Relaxed structures: SnSiC2

One point defect at a time was put into SnSiC2: C vacancy (next to 1 Si and 3 Sn); C vacancy (next to 3 Si and 1 Sn); Si vacancy. The perfect cell has 36 atoms. Its lattice was held, and the atoms relaxed.

SnSiC2 (P3m1), relaxed in PBEsol (GPAW):
{"group": "P3m1", "cell": {"a": 3.314, "c": 5.483}, "sites": [["C", "1b", "1/3", "2/3", 0.1551], ["C", "1c", "2/3", "1/3", 0.5999], ["Si", "1b", "1/3", "2/3", 0.4951], ["Sn", "1c", "2/3", "1/3", 0.9999]]}

A neutral C vacancy (next to 1 Si and 3 Sn) in SnSiC2 (P3m1), 36-atom cell, relaxed in PBEsol (GPAW):
{"group": "R3m", "cell": {"a": 9.942, "c": 16.45}, "sites": [["C", "3a", 0, 0, 0.5055], ["C", "3a", 0, 0, 0.8372], ["C", "9b", 0.2214, 0.4428, 0.6871], ["C", "9b", 0.2218, 0.4436, 0.0237], ["C", "9b", 0.2218, 0.4437, 0.3565], ["C", "18c", 0.0063, 0.3389, 0.8372], ["Si", "3a", 0, 0, 0.0551], ["Si", "3a", 0, 0, 0.3921], ["Si", "3a", 0, 0, 0.7241], ["Si", "18c", 0.0002, 0.3318, 0.0567], ["Sn", "9b", 0.2036, 0.1018, 0.2222], ["Sn", "9b", 0.2218, 0.4436, 0.2231], ["Sn", "9b", 0.222, 0.4441, 0.5549]]}

A neutral C vacancy (next to 3 Si and 1 Sn) in SnSiC2 (P3m1), 36-atom cell, spin-polarized, relaxed in PBEsol (GPAW):
{"group": "R3m", "cell": {"a": 9.942, "c": 16.45}, "sites": [["C", "3a", 0, 0, 0.5745], ["C", "3a", 0, 0, 0.9121], ["C", "9b", 0.1068, 0.2136, 0.0639], ["C", "9b", 0.1104, 0.2207, 0.7255], ["C", "9b", 0.1104, 0.5552, 0.054], ["C", "18c", 0.0071, 0.3346, 0.5771], ["Si", "9b", 0.0896, 0.5448, 0.9415], ["Si", "9b", 0.1086, 0.2171, 0.9494], ["Si", "9b", 0.1107, 0.2214, 0.6121], ["Sn", "3a", 0, 0, 0.1387], ["Sn", "3a", 0, 0, 0.4392], ["Sn", "3a", 0, 0, 0.779], ["Sn", "18c", 0.0001, 0.3332, 0.4433]]}

A neutral Si vacancy in SnSiC2 (P3m1), 36-atom cell, relaxed in PBEsol (GPAW):
{"group": "R3m", "cell": {"a": 9.942, "c": 16.45}, "sites": [["C", "3a", 0, 0, 0.169], ["C", "3a", 0, 0, 0.5034], ["C", "3a", 0, 0, 0.8403], ["C", "9b", 0.2003, 0.4007, 0.6858], ["C", "9b", 0.2209, 0.1104, 0.6894], ["C", "9b", 0.2219, 0.4437, 0.0216], ["C", "18c", 0.0009, 0.3353, 0.1708], ["Si", "3a", 0, 0, 0.3893], ["Si", "3a", 0, 0, 0.7251], ["Si", "18c", 0.0022, 0.3334, 0.3913], ["Sn", "9b", 0.2208, 0.1104, 0.2191], ["Sn", "9b", 0.2214, 0.4428, 0.5586], ["Sn", "9b", 0.2215, 0.1107, 0.5565]]}
